Computed properties of LaYSn6 (Fm-3m)

LaYSn6 was built from LaSn3 (Pm-3m) by replacing 50% of the La by Y in an ordered pattern.

Method
Structure relaxed by PBEsol in the program VASP. Relaxed separately: the machine-learned potential PET-OMAD-S.

Computing times, on virtual CPUs of a shared Intel Xeon server
Method | k-points | One run
PBEsol (VASP) | 8×8×8 | not given
r2SCAN (GPAW) | 8×8×8 | 10 min on 4 CPUs
PET-OMAD-S | n/a | under 1 s on 1 CPU
One run is the wall time to compute the 8-atom cell from scratch, at fixed geometry with those k-points, plus any analysis of its bands, orbitals and charges, which differs between methods.

PBEsol: This metal's shear constants change too much with the k-mesh or smearing to give. The thermal expansion is from quasi-harmonic theory to first order, for the perfect crystal. Against 85 measured crystals, PBEsol's mean coefficient was typically 8% off in insulators and 12% in metals, mostly too low, and one time in ten a quarter off or more. The phonons were computed in supercells, with k-meshes of their own and a smearing of 0.3 eV. The learned potential's expansion is only a rough guide: typically 10% off PBEsol's, and at times a third or more. A metal's electrons add a small part, which the learned potential leaves out. The heat capacity is that of harmonic phonons and any free electrons at the static lattice, with the work of expansion. Against 97 measured crystals, PBEsol's heat capacity was typically 1.5% off, and one time in ten 5% or more.

Structure
{"space_group": "Fm-3m (No. 225)", "abc_angstrom": [9.381, 9.381, 9.381], "angles": [90, 90, 90], "sites": [["Sn", "24d", 0, 0.25, 0.25], ["Y", "4a", 0, 0, 0], ["La", "4b", 0, 0, 0.5]]}

Stability
At 0 K, PBEsol finds no imaginary vibration at the zone centre. Its PBEsol energy of mixing from LaSn3 and YSn3 in the Pm-3m structure is +4 meV/atom.

Properties
Property | Method and value
Formation energy (eV/atom) | PBEsol gives −0.580, PET-OMAD-S gives −0.544
Volume per atom (Å³) | PBEsol gives 25.80, PET-OMAD-S gives 25.89
Mean linear thermal expansion coefficient at 300 K (10⁻⁶/K) | PBEsol gives 17.9, PET-OMAD-S gives 17.4
Heat capacity at constant pressure at 300 K (J/(K·mol of atoms)) | PBEsol gives 25.8, PET-OMAD-S gives 25.3

It has no band gap in PBEsol.